Relaxed structures: In2AlGaO6

In In2AlGaO6, every O atom was replaced by S or Se. Each began in the structure of In2AlGaO6, and the atoms and the lattice relaxed within its symmetry.

In2AlGaS6 (Cm), relaxed in PBE (VASP):
{"group": "Cm", "cell": {"a": 16.024, "b": 3.789, "c": 7.271, "beta": 100.79}, "sites": [["Al", "2a", 0.1588, 0.5, 0.308], ["Ga", "2a", 0.0912, 0, 0.8023], ["In", "2a", 0.3391, 0, 0.6593], ["In", "2a", 0.423, 0.5, 0.1725], ["S", "2a", 0.0068, 0.5, 0.7976], ["S", "2a", 0.0096, 0.5, 0.3119], ["S", "2a", 0.1653, 0, 0.5508], ["S", "2a", 0.1713, 0, 0.1068], ["S", "2a", 0.317, 0.5, 0.8856], ["S", "2a", 0.3178, 0.5, 0.4053]]}

In2AlGaSe6 (Cm), relaxed in PBE (VASP):
{"group": "Cm", "cell": {"a": 16.918, "b": 3.98, "c": 7.677, "beta": 100.88}, "sites": [["Al", "2a", 0.3423, 0, 0.6958], ["Ga", "2a", 0.4099, 0.5, 0.1989], ["In", "2a", 0.0765, 0, 0.8312], ["In", "2a", 0.1601, 0.5, 0.3435], ["Se", "2a", 0.1817, 0, 0.5966], ["Se", "2a", 0.1845, 0, 0.1166], ["Se", "2a", 0.3237, 0.5, 0.8966], ["Se", "2a", 0.3348, 0.5, 0.4506], ["Se", "2a", 0.491, 0, 0.6796], ["Se", "2a", 0.4955, 0, 0.1906]]}
